Relaxed structures: Mg2Ge

In Mg2Ge, one Ge atom in 8 was replaced by Sn or Sb. All runs used one cell of 24 atoms, in which the atoms and the lattice relaxed.

Sn substituting for Ge in Mg2Ge (Fm-3m), 1 in 8, relaxed in r2SCAN (VASP):
{"group": "Fm-3m", "cell": {"a": 12.81}, "sites": [["Ge", "4b", 0, 0, 0.5], ["Ge", "24d", 0, 0.25, 0.25], ["Mg", "32f", 0.1246, 0.1246, 0.3754], ["Mg", "32f", 0.1278, 0.1278, 0.1278], ["Sn", "4a", 0, 0, 0]]}

Sn substituting for Ge in Mg2Ge (Fm-3m), 1 in 8, relaxed in PBEsol (VASP):
{"group": "Fm-3m", "cell": {"a": 12.813}, "sites": [["Ge", "4b", 0, 0, 0.5], ["Ge", "24d", 0, 0.25, 0.25], ["Mg", "32f", 0.1246, 0.1246, 0.3754], ["Mg", "32f", 0.128, 0.128, 0.128], ["Sn", "4a", 0, 0, 0]]}

Sn substituting for Ge in Mg2Ge (Fm-3m), 1 in 8, relaxed in LDA (CP2K):
{"group": "Fm-3m", "cell": {"a": 12.776}, "sites": [["Ge", "4b", 0, 0, 0.5], ["Ge", "24d", 0, 0.25, 0.25], ["Mg", "32f", 0.1247, 0.1247, 0.3753], ["Mg", "32f", 0.1276, 0.1276, 0.1276], ["Sn", "4a", 0, 0, 0]]}

Sb substituting for Ge in Mg2Ge (Fm-3m), 1 in 8, relaxed in r2SCAN (VASP):
{"group": "Fm-3m", "cell": {"a": 12.812}, "sites": [["Ge", "4b", 0, 0, 0.5], ["Ge", "24d", 0, 0.25, 0.25], ["Mg", "32f", 0.124, 0.124, 0.376], ["Mg", "32f", 0.132, 0.132, 0.132], ["Sb", "4a", 0, 0, 0]]}

Sb substituting for Ge in Mg2Ge (Fm-3m), 1 in 8, relaxed in LDA (CP2K):
{"group": "Fm-3m", "cell": {"a": 12.797}, "sites": [["Ge", "4b", 0, 0, 0.5], ["Ge", "24d", 0, 0.25, 0.25], ["Mg", "32f", 0.1237, 0.1237, 0.3763], ["Mg", "32f", 0.1323, 0.1323, 0.1323], ["Sb", "4a", 0, 0, 0]]}
